Relaxed structures: W2S3Se

In W2S3Se, every W atom was replaced by Nb, Mo or Re. Each began in the structure of W2S3Se, and the atoms and the lattice relaxed within its symmetry.

Mo2S3Se (Pm), relaxed in PBE+D3(BJ) (GPAW):
{"group": "Pm", "cell": {"a": 7.097, "b": 3.184, "c": 9.616, "beta": 99.1}, "sites": [["Mo", "1a", 0.0029, 0, 0.9974], ["Mo", "1a", 0.4978, 0, 0.4982], ["Mo", "1b", 0.2546, 0.5, 0.2501], ["Mo", "1b", 0.7498, 0.5, 0.7516], ["S", "1a", 0.001, 0, 0.247], ["S", "1a", 0.8343, 0, 0.5847], ["S", "1b", 0.087, 0.5, 0.8302], ["S", "1b", 0.243, 0.5, 0.4973], ["S", "1b", 0.5919, 0.5, 0.3352], ["S", "1b", 0.7513, 0.5, 0.0017], ["Se", "1a", 0.3601, 0, 0.0745], ["Se", "1a", 0.476, 0, 0.7572]]}

Re2S3Se (Pm), held on the lattice of W2S3Se, relaxed in PBE+D3(BJ) (GPAW):
{"group": "Pm", "cell": {"a": 7.142, "b": 3.188, "c": 9.659, "beta": 99.5}, "sites": [["Re", "1a", 0.4764, 0, 0.4804], ["Re", "1a", 0.9849, 0, 0.9783], ["Re", "1b", 0.277, 0.5, 0.2695], ["Re", "1b", 0.7697, 0.5, 0.7721], ["S", "1a", 0.0173, 0, 0.2323], ["S", "1a", 0.8085, 0, 0.5894], ["S", "1b", 0.1041, 0.5, 0.8267], ["S", "1b", 0.229, 0.5, 0.5055], ["S", "1b", 0.6112, 0.5, 0.3362], ["S", "1b", 0.7436, 0.5, 0.013], ["Se", "1a", 0.3408, 0, 0.0755], ["Se", "1a", 0.4871, 0, 0.7462]]}
